Crystal record: Mg3Sc3Ag2AuZn3 (Imm2)

Mg3Sc3Ag2AuZn3 was derived from MgScAgZn (F-43m) by replacing 33.3% of the Ag by Au in an ordered pattern.

How was it computed?
The DFT code relaxed the cell in r2SCAN, with the DFT code's soft PAW datasets, plane waves to 500 eV, Gaussian smearing of 0.1 eV. A copy was also relaxed with the hybrid HSE06 and PBEsol.

Computing times, on virtual CPUs of a shared AMD EPYC server
Method | k-points | One run
r2SCAN | 7×7×7 | 3.5 min on 1 CPU
PBEsol | 7×7×7 | 2.3 min on 1 CPU
r2SCAN+SOC | 7×7×7 | 3.2 min on 4 CPUs
HSE06 | 7×7×7 | 94 s on 16 CPUs
HISS | 7×7×7 | 2 min on 16 CPUs
One run is the wall time to compute the 12-atom cell from scratch, at fixed geometry with those k-points, plus any analysis of its bands, orbitals and charges, which differs between methods.

HSE06 tends to make a metal's bands too wide and its moments too large, so a GGA is often nearer to measurement. The density of states is a broadened average over interpolated bands, and can be 20% or more from the value at the Fermi level itself.

Where are the atoms?
The crystal is orthorhombic (Imm2). Its primitive cell in extended XYZ format, in Å:
12
Lattice="3.3103 0 -3.3103 0 6.6142 0 6.6211 -3.3071 3.3108" pbc="T T T"
Mg 6.626 3.312 0.006
Mg 0 3.299 0
Mg 3.305 0.005 -0.005
Sc 0 0.044 0
Sc 3.287 3.284 -0.024
Sc 6.645 -0.023 0.024
Zn 5.007 1.646 -1.614
Zn 4.925 -1.661 1.614
Zn 1.655 4.981 -1.655
Au 1.655 1.646 -1.655
Ag 4.962 4.962 -1.659
Ag 4.97 1.655 1.659

What does the calculation predict?
Formation energy (eV/atom): r2SCAN gives −0.394, HSE06 gives −0.375, PBEsol gives −0.390
Volume per atom (Å³): r2SCAN gives 18.12, HSE06 gives 18.47, PBEsol gives 17.73
Bulk modulus (GPa): PBEsol gives 82
Density of states within 0.4 eV of E_F (states/eV per atom): r2SCAN gives 0.46, HSE06 gives 0.41, PBEsol gives 0.49
Shear modulus (GPa): PBEsol gives 36
Debye temperature from elasticity (K): PBEsol gives 303

It has no band gap in r2SCAN. It has none in HSE06 or HISS either.

What is known of its stability?
At 0 K, r2SCAN finds no imaginary vibration at the zone centre.